Zr4IrPdP2 (Pm)

Zr4IrPdP2 was built from Zr4CoPdP2 (Pm) by replacing Co by Mn, then replacing Mn by Ir.

Method
VASP relaxed the cell in r2SCAN, with PBE PAW potentials (P, Zr_sv, Pd, Ir), a 500 eV cutoff, Gaussian smearing of 0.1 eV. A copy was also relaxed with PBEsol (VASP) and the machine-learned potential PET-OMat-S.

Computing times, on virtual CPUs of a shared Intel Xeon server
Method | k-points | One run
r2SCAN (VASP) | 8×11×6 | not given
r2SCAN (GPAW) | 8×11×6 | 8.1 min on 8 CPUs
PBEsol (VASP) | 8×11×6 | not given
OFR2 (VASP) | 8×11×6 | not given
SCAN (VASP) | 8×11×6 | not given
PET-OMat-S | n/a | under 1 s on 1 CPU
PBEsol+DMFT (w2dynamics) | 10×8×6 | not given
One run is the wall time to compute the 8-atom cell from scratch, at fixed geometry with those k-points, plus any analysis of its bands, orbitals and charges, which differs between methods. DMFT's k-points and times are for primitive cells, which can have fewer atoms, and one run covers its bands and all the iterations of its loop.

The formation energy's elemental references include orthorhombic P. The density of states is a broadened average over interpolated bands, and can be 20% or more from the value at the Fermi level itself.

Structure
data_Zr4IrPdP2
_symmetry_space_group_name_H-M 'Pm'
_symmetry_Int_Tables_number 6
_cell_length_a 5.369
_cell_length_b 3.774
_cell_length_c 7.636
_cell_angle_alpha 90
_cell_angle_beta 109.92
_cell_angle_gamma 90
loop_
_atom_site_label
_atom_site_fract_x
_atom_site_fract_y
_atom_site_fract_z
P1 0.5972 0 0.1378
P2 0.8477 0.5 0.7324
Ir1 0.0887 0 0.6389
Zr1 0.0043 0 0.0032
Zr2 0.504 0 0.5176
Zr3 0.9399 0.5 0.37
Zr4 0.4401 0.5 0.8616
Pd1 0.3609 0.5 0.2295

Stability
At 0 K, PET-OMat-S finds no imaginary vibration in a supercell of 32 atoms.

Properties
Property | r2SCAN | PBEsol | PET-OMat-S
Formation energy (eV/atom) | −1.147 | −1.095 | −1.036
Volume per atom (Å³) | 18.18 | 17.70 | 18.25
Bulk modulus (GPa) | n/a | n/a | 145
Density of states at E_F (states/eV per atom) | 0.56 | 0.63 | n/a

It has no band gap in r2SCAN, and the states at the Fermi level are mainly Zr d. Dynamical mean-field theory (PBEsol+DMFT in w2dynamics; U = 5.1 eV and J = 0.7 eV on Pd d; a static U of 2 eV on P p) describes the paramagnet at 600 K. Such results depend on U and J, and some true Mott insulators stay metals. The paramagnet is a Fermi liquid. It has a mass enhancement of 1.0 and no large unscreened d moment.